Relaxed structures: CsCu4Se3

One point defect at a time was put into CsCu4Se3: Se vacancy (8-fold site); Cs vacancy. The perfect cell has 32 atoms. Its lattice was held, and the atoms relaxed.

CsCu4Se3 (P4/mmm), relaxed in r2SCAN:
{"group": "P4/mmm", "cell": {"a": 4.073, "c": 10.186}, "sites": [["Cs", "1a", 0, 0, 0], ["Cu", "4i", 0, 0.5, 0.3507], ["Se", "1b", 0, 0, 0.5], ["Se", "2h", 0.5, 0.5, 0.2231]]}

A neutral Se vacancy (8-fold site) in CsCu4Se3 (P4/mmm), 32-atom cell, relaxed in r2SCAN:
{"group": "I-4m2", "cell": {"a": 8.145, "c": 20.371}, "sites": [["Cs", "2c", 0, 0.5, 0.25], ["Cs", "2d", 0, 0.5, 0.75], ["Cs", "4e", 0, 0, 0.2531], ["Cu", "8i", 0, 0.151, 0.049], ["Cu", "8i", 0, 0.2427, 0.4282], ["Cu", "8i", 0, 0.2555, 0.5793], ["Cu", "8i", 0, 0.2719, 0.9327], ["Se", "2b", 0, 0, 0.5], ["Se", "4f", 0, 0.5, 0.0067], ["Se", "16j", 0.2334, 0.2457, 0.13]]}

A neutral Se vacancy (8-fold site) in CsCu4Se3 (P4/mmm), 32-atom cell, relaxed in PBEsol:
{"group": "I-4m2", "cell": {"a": 7.984, "c": 20.24}, "sites": [["Cs", "2c", 0, 0.5, 0.25], ["Cs", "2d", 0, 0.5, 0.75], ["Cs", "4e", 0, 0, 0.2553], ["Cu", "8i", 0, 0.154, 0.0495], ["Cu", "8i", 0, 0.2362, 0.425], ["Cu", "8i", 0, 0.2545, 0.5808], ["Cu", "8i", 0, 0.278, 0.9333], ["Se", "2b", 0, 0, 0.5], ["Se", "4f", 0, 0.5, 0.0105], ["Se", "16j", 0.2297, 0.243, 0.1321]]}

A neutral Cs vacancy in CsCu4Se3 (P4/mmm), 32-atom cell, relaxed in r2SCAN:
{"group": "I4/mmm", "cell": {"a": 8.145, "c": 20.371}, "sites": [["Cs", "2b", 0, 0, 0.5], ["Cs", "4c", 0, 0.5, 0], ["Cu", "16n", 0, 0.2474, 0.3245], ["Cu", "16n", 0, 0.2513, 0.1756], ["Se", "4d", 0, 0.5, 0.25], ["Se", "4e", 0, 0, 0.2489], ["Se", "16m", 0.2496, 0.2496, 0.113]]}

A neutral Cs vacancy in CsCu4Se3 (P4/mmm), 32-atom cell, relaxed in PBEsol:
{"group": "I4/mmm", "cell": {"a": 7.984, "c": 20.24}, "sites": [["Cs", "2b", 0, 0, 0.5], ["Cs", "4c", 0, 0.5, 0], ["Cu", "16n", 0, 0.2479, 0.3261], ["Cu", "16n", 0, 0.2511, 0.1751], ["Se", "4d", 0, 0.5, 0.25], ["Se", "4e", 0, 0, 0.2495], ["Se", "16m", 0.2488, 0.2488, 0.1098]]}
